Relaxed structures: Li3Sb

Shear strain was applied to Li3Sb between [110] and [001]. The strain is the decrease of the right angle between them, in hundredths of a radian. Only the atoms relaxed in the strained cells.

Li3Sb (Fm-3m), relaxed in optPBE-vdW (VASP):
{"group": "Fm-3m", "cell": {"a": 6.568}, "sites": [["Li", "4a", 0, 0, 0], ["Li", "8c", 0.25, 0.25, 0.25], ["Sb", "4b", 0, 0, 0.5]]}

Li3Sb (Fm-3m), relaxed in r2SCAN+D3(BJ) (VASP):
{"group": "Fm-3m", "cell": {"a": 6.47}, "sites": [["Li", "4a", 0, 0, 0], ["Li", "8c", 0.25, 0.25, 0.25], ["Sb", "4b", 0, 0, 0.5]]}

Li3Sb (Fm-3m), relaxed in AM05 (SIESTA):
{"group": "Fm-3m", "cell": {"a": 6.526}, "sites": [["Li", "4a", 0, 0, 0], ["Li", "8c", 0.25, 0.25, 0.25], ["Sb", "4b", 0, 0, 0.5]]}

Li3Sb (Fm-3m), +1.2% shear strain between [110] and [001], relaxed in HSE06 (our DFT code):
{"group": "C2/m", "cell": {"a": 7.932, "b": 4.606, "c": 4.606, "beta": 124.81}, "sites": [["Li", "2a", 0, 0, 0], ["Li", "4i", 0.25, 0, 0.7495], ["Sb", "2d", 0, 0.5, 0.5]]}

Li3Sb (Fm-3m), +1.2% shear strain between [110] and [001], relaxed in PBEsol (our DFT code):
{"group": "C2/m", "cell": {"a": 7.901, "b": 4.587, "c": 4.587, "beta": 124.81}, "sites": [["Li", "2a", 0, 0, 0], ["Li", "4i", 0.25, 0, 0.7496], ["Sb", "2d", 0, 0.5, 0.5]]}

Li3Sb (Fm-3m), +1.2% shear strain between [110] and [001], relaxed in r2SCAN (our DFT code):
{"group": "C2/m", "cell": {"a": 7.97, "b": 4.628, "c": 4.628, "beta": 124.81}, "sites": [["Li", "2a", 0, 0, 0], ["Li", "4i", 0.25, 0, 0.7494], ["Sb", "2d", 0, 0.5, 0.5]]}

Li3Sb (Fm-3m), +1.2% shear strain between [110] and [001], relaxed in optPBE-vdW (VASP):
{"group": "C2/m", "cell": {"a": 7.999, "b": 4.645, "c": 4.645, "beta": 124.81}, "sites": [["Li", "2a", 0, 0, 0], ["Li", "4i", 0.25, 0, 0.7495], ["Sb", "2d", 0, 0.5, 0.5]]}

Li3Sb (Fm-3m), +1.2% shear strain between [110] and [001], relaxed in r2SCAN+D3(BJ) (VASP):
{"group": "C2/m", "cell": {"a": 7.88, "b": 4.575, "c": 4.575, "beta": 124.81}, "sites": [["Li", "2a", 0, 0, 0], ["Li", "4i", 0.25, 0, 0.7498], ["Sb", "2d", 0, 0.5, 0.5]]}

Li3Sb (Fm-3m), +1.2% shear strain between [110] and [001], relaxed in AM05 (SIESTA):
{"group": "C2/m", "cell": {"a": 7.947, "b": 4.614, "c": 4.614, "beta": 124.81}, "sites": [["Li", "2a", 0, 0, 0], ["Li", "4i", 0.25, 0.5, 0.2503], ["Sb", "2d", 0, 0.5, 0.5]]}

Li3Sb (Fm-3m), +2.4% shear strain between [110] and [001], relaxed in HSE06 (our DFT code):
{"group": "C2/m", "cell": {"a": 7.887, "b": 4.606, "c": 4.606, "beta": 124.35}, "sites": [["Li", "2a", 0, 0, 0], ["Li", "4i", 0.2498, 0, 0.749], ["Sb", "2d", 0, 0.5, 0.5]]}

Li3Sb (Fm-3m), +2.4% shear strain between [110] and [001], relaxed in PBEsol (our DFT code):
{"group": "C2/m", "cell": {"a": 7.856, "b": 4.587, "c": 4.588, "beta": 124.35}, "sites": [["Li", "2a", 0, 0, 0], ["Li", "4i", 0.2498, 0, 0.7492], ["Sb", "2d", 0, 0.5, 0.5]]}

Li3Sb (Fm-3m), +2.4% shear strain between [110] and [001], relaxed in r2SCAN (our DFT code):
{"group": "C2/m", "cell": {"a": 7.925, "b": 4.628, "c": 4.628, "beta": 124.35}, "sites": [["Li", "2a", 0, 0, 0], ["Li", "4i", 0.2498, 0, 0.7487], ["Sb", "2d", 0, 0.5, 0.5]]}

Li3Sb (Fm-3m), +2.4% shear strain between [110] and [001], relaxed in optPBE-vdW (VASP):
{"group": "C2/m", "cell": {"a": 7.954, "b": 4.645, "c": 4.645, "beta": 124.35}, "sites": [["Li", "2a", 0, 0, 0], ["Li", "4i", 0.2498, 0, 0.7489], ["Sb", "2d", 0, 0.5, 0.5]]}

Li3Sb (Fm-3m), +2.4% shear strain between [110] and [001], relaxed in r2SCAN+D3(BJ) (VASP):
{"group": "C2/m", "cell": {"a": 7.835, "b": 4.575, "c": 4.576, "beta": 124.35}, "sites": [["Li", "2a", 0, 0, 0], ["Li", "4i", 0.2499, 0, 0.7494], ["Sb", "2d", 0, 0.5, 0.5]]}

Li3Sb (Fm-3m), +2.4% shear strain between [110] and [001], relaxed in AM05 (SIESTA):
{"group": "C2/m", "cell": {"a": 7.902, "b": 4.614, "c": 4.615, "beta": 124.35}, "sites": [["Li", "2a", 0, 0, 0], ["Li", "4i", 0.25, 0, 0.7493], ["Sb", "2d", 0, 0.5, 0.5]]}

Li3Sb (Fm-3m), +3.6% shear strain between [110] and [001], relaxed in HSE06 (our DFT code):
{"group": "C2/m", "cell": {"a": 7.842, "b": 4.606, "c": 4.606, "beta": 123.88}, "sites": [["Li", "2a", 0, 0, 0], ["Li", "4i", 0.2496, 0, 0.7483], ["Sb", "2d", 0, 0.5, 0.5]]}

Li3Sb (Fm-3m), +3.6% shear strain between [110] and [001], relaxed in PBEsol (our DFT code):
{"group": "C2/m", "cell": {"a": 7.811, "b": 4.587, "c": 4.588, "beta": 123.88}, "sites": [["Li", "2a", 0, 0, 0], ["Li", "4i", 0.2496, 0, 0.7487], ["Sb", "2d", 0, 0.5, 0.5]]}

Li3Sb (Fm-3m), +3.6% shear strain between [110] and [001], relaxed in r2SCAN (our DFT code):
{"group": "C2/m", "cell": {"a": 7.879, "b": 4.628, "c": 4.628, "beta": 123.88}, "sites": [["Li", "2a", 0, 0, 0], ["Li", "4i", 0.2496, 0, 0.7479], ["Sb", "2d", 0, 0.5, 0.5]]}

Li3Sb (Fm-3m), +3.6% shear strain between [110] and [001], relaxed in optPBE-vdW (VASP):
{"group": "C2/m", "cell": {"a": 7.908, "b": 4.645, "c": 4.645, "beta": 123.88}, "sites": [["Li", "2a", 0, 0, 0], ["Li", "4i", 0.2496, 0, 0.7483], ["Sb", "2d", 0, 0.5, 0.5]]}

Li3Sb (Fm-3m), +3.6% shear strain between [110] and [001], relaxed in r2SCAN+D3(BJ) (VASP):
{"group": "C2/m", "cell": {"a": 7.79, "b": 4.575, "c": 4.576, "beta": 123.88}, "sites": [["Li", "2a", 0, 0, 0], ["Li", "4i", 0.2497, 0, 0.749], ["Sb", "2d", 0, 0.5, 0.5]]}

Li3Sb (Fm-3m), +3.6% shear strain between [110] and [001], relaxed in AM05 (SIESTA):
{"group": "C2/m", "cell": {"a": 7.857, "b": 4.614, "c": 4.615, "beta": 123.88}, "sites": [["Li", "2a", 0, 0, 0], ["Li", "4i", 0.2498, 0, 0.7487], ["Sb", "2d", 0, 0.5, 0.5]]}
